Relaxed structures: Hf3Zr2S6Se4

In Hf3Zr2S6Se4, a fraction x of the Zr atoms was replaced by Ta. Every composition used one cell of 15 atoms with 2 of these sites, and the atoms and the lattice relaxed.

Hf3Zr2S6Se4 (Cm), relaxed in rev-vdW-DF2 (VASP):
{"group": "Cm", "cell": {"a": 31.821, "b": 3.677, "c": 6.006, "beta": 90.58}, "sites": [["Hf", "2a", 0.199, 0, 0.0039], ["Hf", "2a", 0.4, 0, 0.0005], ["Hf", "2a", 0.4979, 0.5, 0.0038], ["S", "2a", 0.1334, 0, 0.7585], ["S", "2a", 0.1677, 0.5, 0.2401], ["S", "2a", 0.3345, 0, 0.7568], ["S", "2a", 0.3685, 0.5, 0.2409], ["S", "2a", 0.4323, 0.5, 0.7607], ["S", "2a", 0.4665, 0, 0.241], ["Se", "2a", 0.0317, 0.5, 0.7344], ["Se", "2a", 0.0662, 0, 0.2673], ["Se", "2a", 0.2328, 0.5, 0.7339], ["Se", "2a", 0.2673, 0, 0.2666], ["Zr", "2a", 0.1005, 0.5, 0.9959], ["Zr", "2a", 0.3016, 0.5, 0.9958]]}

Hf3ZrTaS6Se4 (Cm), relaxed in rev-vdW-DF2 (VASP):
{"group": "Cm", "cell": {"a": 31.292, "b": 3.606, "c": 6.009, "beta": 90.47}, "sites": [["Hf", "2a", 0.0027, 0, 0.9954], ["Hf", "2a", 0.1016, 0.5, 0.998], ["Hf", "2a", 0.2995, 0.5, 0.9983], ["S", "2a", 0.0351, 0.5, 0.7538], ["S", "2a", 0.0695, 0, 0.242], ["S", "2a", 0.1347, 0, 0.7519], ["S", "2a", 0.1685, 0.5, 0.2421], ["S", "2a", 0.3307, 0, 0.7575], ["S", "2a", 0.3648, 0.5, 0.2488], ["Se", "2a", 0.23, 0.5, 0.733], ["Se", "2a", 0.2637, 0, 0.2707], ["Se", "2a", 0.4336, 0.5, 0.7313], ["Se", "2a", 0.4686, 0, 0.2686], ["Ta", "2a", 0.1981, 0, 0.0019], ["Zr", "2a", 0.3988, 0, 0.0066]]}

Hf3Ta2S6Se4 (Cm), relaxed in rev-vdW-DF2 (VASP):
{"group": "Cm", "cell": {"a": 30.758, "b": 3.543, "c": 6.029, "beta": 90.4}, "sites": [["Hf", "2a", 0.1989, 0, 0.004], ["Hf", "2a", 0.3982, 0, 0.0014], ["Hf", "2a", 0.4994, 0.5, 0.0002], ["S", "2a", 0.1327, 0, 0.7503], ["S", "2a", 0.1664, 0.5, 0.2509], ["S", "2a", 0.3309, 0, 0.7577], ["S", "2a", 0.365, 0.5, 0.2476], ["S", "2a", 0.4318, 0.5, 0.7551], ["S", "2a", 0.4667, 0, 0.2445], ["Se", "2a", 0.0355, 0.5, 0.7279], ["Se", "2a", 0.0695, 0, 0.2649], ["Se", "2a", 0.2341, 0.5, 0.7267], ["Se", "2a", 0.2682, 0, 0.2742], ["Ta", "2a", 0.1034, 0.5, 0.9952], ["Ta", "2a", 0.2993, 0.5, 0.9994]]}
